Relaxed structures: Cu2Cr3TaS8

In Cu2Cr3TaS8, one Cr atom in 6 was replaced by Ni or Cd. All runs used one cell of 28 atoms, in which the atoms and the lattice relaxed.

Ni substituting for Cr in Cu2Cr3TaS8 (R-3m), 1 in 6, spin-polarized, not the ground state, relaxed in r2SCAN:
{"group": "C2/m", "cell": {"a": 12.248, "b": 7.065, "c": 11.999, "beta": 109.63}, "sites": [["Cr", "2a", 0, 0, 0], ["Cr", "4e", 0.25, 0.25, 0], ["Cr", "4f", 0.25, 0.25, 0.5], ["Cu", "4i", 0.0638, 0.5, 0.1925], ["Cu", "4i", 0.0648, 0, 0.6899], ["Ni", "2d", 0, 0.5, 0.5], ["S", "4i", 0.128, 0.5, 0.3903], ["S", "4i", 0.1297, 0, 0.8885], ["S", "4i", 0.1326, 0, 0.3802], ["S", "4i", 0.1333, 0.5, 0.8798], ["S", "8j", 0.126, 0.2604, 0.6196], ["S", "8j", 0.1271, 0.2391, 0.1215], ["Ta", "4i", 0.2478, 0.5, 0.7467]]}

Ni substituting for Cr in Cu2Cr3TaS8 (R-3m), 1 in 6, spin-polarized, not the ground state, relaxed in PBEsol:
{"group": "C2/m", "cell": {"a": 12.131, "b": 6.967, "c": 11.585, "beta": 109.91}, "sites": [["Cr", "2a", 0, 0, 0], ["Cr", "4e", 0.25, 0.25, 0], ["Cr", "4f", 0.25, 0.25, 0.5], ["Cu", "4i", 0.0601, 0.5, 0.193], ["Cu", "4i", 0.0618, 0, 0.678], ["Ni", "2d", 0, 0.5, 0.5], ["S", "4i", 0.1273, 0.5, 0.3933], ["S", "4i", 0.1292, 0, 0.8844], ["S", "4i", 0.132, 0.5, 0.8862], ["S", "4i", 0.1341, 0, 0.3791], ["S", "8j", 0.1204, 0.2509, 0.1129], ["S", "8j", 0.1265, 0.2718, 0.62], ["Ta", "4i", 0.2383, 0, 0.2279]]}

Cd substituting for Cr in Cu2Cr3TaS8 (R-3m), 1 in 6, spin-polarized, not the ground state, relaxed in r2SCAN:
{"group": "C2/m", "cell": {"a": 12.445, "b": 7.101, "c": 12.067, "beta": 108.63}, "sites": [["Cd", "2d", 0, 0.5, 0.5], ["Cr", "2a", 0, 0, 0], ["Cr", "4e", 0.25, 0.25, 0], ["Cr", "4f", 0.25, 0.25, 0.5], ["Cu", "4i", 0.0612, 0.5, 0.1884], ["Cu", "4i", 0.0644, 0, 0.6952], ["S", "4i", 0.1306, 0, 0.3823], ["S", "4i", 0.1314, 0, 0.8914], ["S", "4i", 0.1353, 0.5, 0.88], ["S", "4i", 0.1368, 0.5, 0.3853], ["S", "8j", 0.1234, 0.2365, 0.1181], ["S", "8j", 0.1437, 0.2484, 0.635], ["Ta", "4i", 0.2475, 0, 0.2511]]}

Cd substituting for Cr in Cu2Cr3TaS8 (R-3m), 1 in 6, spin-polarized, not the ground state, relaxed in PBEsol:
{"group": "C2/m", "cell": {"a": 12.37, "b": 7.016, "c": 11.729, "beta": 108.86}, "sites": [["Cd", "2d", 0, 0.5, 0.5], ["Cr", "2a", 0, 0, 0], ["Cr", "4e", 0.25, 0.25, 0], ["Cr", "4f", 0.25, 0.25, 0.5], ["Cu", "4i", 0.058, 0.5, 0.185], ["Cu", "4i", 0.062, 0, 0.6909], ["S", "4i", 0.1299, 0, 0.385], ["S", "4i", 0.1313, 0, 0.8911], ["S", "4i", 0.1352, 0.5, 0.8821], ["S", "4i", 0.1382, 0.5, 0.3848], ["S", "8j", 0.1214, 0.2399, 0.1149], ["S", "8j", 0.1446, 0.2465, 0.6341], ["Ta", "4i", 0.2444, 0, 0.2487]]}
